Magnetic moments of SrFe2Sn9 (P6/mmm)

The starting structure is that of SrNi2Al9 (P6/mmm), with Ni replaced by Fe, and Al replaced by Sn.

Method
VASP relaxed the atoms and the lattice in PBE, with PBE PAW potentials (Fe_pv, Sr_sv, Sn_d), a 520 eV cutoff, Gaussian smearing of 0.1 eV and 4×4×6 k-points along the computed cell's own vectors. The spins are collinear and spin–orbit coupling is left out, so no moment has an orbital part. An atom's moment is the part within a sphere round it, so the atoms' moments needn't add up to the cell's. In a test, such moments on V to Ni lay typically 0.2 to 0.4 μB from measured ordered moments. In a test, a search of spin orders like the one below ended with antiparallel spins for three in four known antiferromagnets, and with parallel ones for seven in eight ferromagnets.

Computing times, on virtual CPUs of a shared Intel Xeon server
Method | k-points | Work | Runs | Total CPU time
PBE (VASP) | 4×4×6 | 1 cell of 12 atoms, relaxed | 7 | 6.1 h
A total includes any relaxation, mostly from another method's geometry, and further runs for band edges, spin states, other properties or references, whose cells and meshes can differ.

A machine-learned potential finds that the relaxed structure, once disturbed, distorts and gains about 6 meV per atom or more. The PBE formation energy is against the pure elements, each relaxed by the same method, and has no fitted corrections. In a test on known compounds, such values lay typically 0.05 eV per atom from measured enthalpies, and over 0.18 in one case of ten. It doesn't show whether the crystal is stable against other compounds.

Structure
The crystal is hexagonal, P6/mmm (No. 191), with a = 9.119 Å, c = 4.369 Å. These and the sites are of the conventional cell, and the computed one has 12 atoms.

Element | Site | Position | Spin moment in PBE (μB)
Fe | 2c | 1/3, 2/3, 0 | 2.15
Sr | 1a | 0, 0, 0 | 0.02
Sn | 3f | 0, 1/2, 0 | 0.02
Sn | 6m | 0.2081, 0.4163, 1/2 | −0.02

Results
Property | Method and value
Net spin moment of the 12-atom cell | PBE gives 4.36 μB
Formation energy | PBE gives −0.002 eV/atom
Volume | PBE gives 26.22 Å³ per atom

In PBE the state given has parallel spins, and no gap or one of under 0.1 eV. Its spins started with sizes of 3 μB on Fe. The crystal was first relaxed from a start with parallel spins, and two other patterns of signs were then tried at that geometry. The first state is the one given. The nearest other had antiparallel spins that cancel, and lay 58 meV per atom of Fe above it. An order that wasn't tried may lie lower. The relaxation kept the symmetry of the atoms and their starting spins. Any distortions of under 0.02 Å were then averaged out.